Computed properties of Zr8Si7Ge (C2/m)

This crystal was modelled from Ti8Si7Ge (Cm; itself made from TiSi by substitution) by replacing Ti by Zr.

We optimised the atoms and lattice with plane-wave PBEsol in VASP, keeping the symmetry. We then ran r2SCAN (VASP) on the result. For comparison we relaxed it with the machine-learned potential PET-MAD-S 1.6.

Computing times, on virtual CPUs of a shared server
Method | k-points | One run
PBEsol (VASP) | 6×6×6 | 3 min on 12 CPUs
r2SCAN (VASP) | 6×6×6 | 5.4 min on 16 CPUs
PET-MAD-S 1.6 | n/a | under 1 s on 1 CPU
One run is the wall time to compute the 16-atom cell from scratch, at fixed geometry with those k-points, plus any analysis of its bands, orbitals and charges, which differs between methods.

The cell's proportions changed by 22% as it relaxed. A machine-learned potential finds that this structure, once disturbed, distorts and gains at least 340 meV per atom. The density of states is a broadened average over interpolated bands, and can be 20% or more from the value at the Fermi level itself.

Method | Formation energy (eV/atom) | Volume per atom (Å³) | Density of states within 0.4 eV of E_F (states/eV per atom)
PBEsol | −0.653 | 17.83 | 0.44
PET-MAD-S 1.6 | −0.589 | 18.64 | n/a
r2SCAN | n/a | n/a | 0.39

It has no band gap in PBEsol, and the states at the Fermi level are mainly Zr d.

At 0 K, PET-MAD-S 1.6 finds it unstable against strain.

Monoclinic, C2/m (No. 12), with a = 9.696 Å, b = 7.800 Å, c = 8.490 Å, β = 117.3°
Si 4e (1/4, 1/4, 0), 4h (0, 0.242, 1/2), 4i (0.215, 0, 0.492), 2b (0, 1/2, 0)
Zr 8j (0.125, 0.258, 0.253), 4i (0.127, 0, 0.760), 4i (0.371, 0, 0.259)
Ge 2a (0, 0, 0)